Relaxed structures: PdNiGeSi

In PdNiGeSi, one Ni atom in 8 was replaced by Cu or Pt. All runs used one cell of 32 atoms, in which the atoms and the lattice relaxed.

PdNiGeSi (Pmc21), relaxed in PBEsol:
{"group": "Pmc2_1", "cell": {"a": 3.394, "b": 5.928, "c": 5.486}, "sites": [["Ge", "2a", 0, 0.3492, 0.817], ["Ni", "2b", 0.5, 0.4407, 0.5072], ["Pd", "2a", 0, 0.0628, 0.4932], ["Si", "2b", 0.5, 0.1913, 0.1825]]}

Cu substituting for Ni in PdNiGeSi (Pmc21), 1 in 8, relaxed in PBEsol:
32
Lattice="0 5.9192 5.4933 0 -5.9164 5.4902 6.837 0.0014 5.4917" pbc="T T T"
Pd 0.035 0.375 2.785
Si 1.709 1.083 4.557
Ni 1.709 3.301 5.447
Ni 1.709 -2.615 5.471
Pd 3.453 -0.38 5.532
Ge 3.46 -3.862 6.451
Ge -0.001 2.08 6.503
Ge 3.419 2.08 6.503
Si 1.709 -1.081 7.21
Si 5.142 -1.123 7.247
Si 1.709 4.779 7.235
Cu 1.709 -3.348 8.176
Ni 5.108 -3.306 8.192
Ni 1.709 2.612 8.204
Ni 5.147 2.611 8.194
Pd 3.383 -5.542 8.275
Pd 3.424 0.385 8.278
Ge 6.83 -2.081 9.246
Ge 3.43 -2.042 9.245
Ge 3.426 3.837 9.247
Ge 6.825 3.876 9.247
Si 5.116 -4.782 9.967
Si 1.709 1.135 9.986
Si 5.14 1.136 9.968
Ni 5.109 -2.595 10.942
Ni 5.146 3.323 10.944
Pd 3.419 -0.366 11.027
Pd 6.803 -0.379 11.024
Pd 6.836 5.552 11.029
Ge 6.795 -3.86 11.942
Si 5.113 -1.121 12.739
Pd 6.832 0.386 13.77

Pt substituting for Ni in PdNiGeSi (Pmc21), 1 in 8, relaxed in PBEsol:
32
Lattice="0 5.9532 5.5046 0 -5.9427 5.4931 6.8559 0.0053 5.4988" pbc="T T T"
Ge 0.019 -2.087 3.764
Si 1.714 1.069 4.557
Ni 1.714 -2.617 5.47
Pd 3.467 -0.373 5.534
Ni 1.714 3.343 5.471
Ge 3.467 -3.902 6.463
Ge 0.01 2.097 6.5
Ge 3.418 2.097 6.5
Si 5.14 -1.134 7.25
Si 1.714 -1.037 7.192
Si 1.714 4.819 7.248
Pt 1.714 -3.309 8.235
Ni 5.175 -3.321 8.195
Ni 1.714 2.625 8.213
Ni 5.108 2.627 8.201
Pd 3.464 -5.598 8.277
Pd 6.82 0.35 8.283
Pd 0.007 0.39 8.28
Pd 3.421 0.39 8.28
Ge 3.532 -2.018 9.271
Ge 3.409 3.867 9.269
Ge 6.752 3.93 9.277
Si 5.141 -4.798 9.973
Si 1.714 1.14 9.996
Si 5.143 1.15 9.979
Ni 5.141 -2.613 10.965
Pd 3.432 -0.358 11.041
Pd 6.817 -0.368 11.033
Ni 5.143 3.335 10.971
Pd 6.851 5.59 11.047
Ge 6.816 -3.897 11.962
Si 5.144 -1.129 12.748
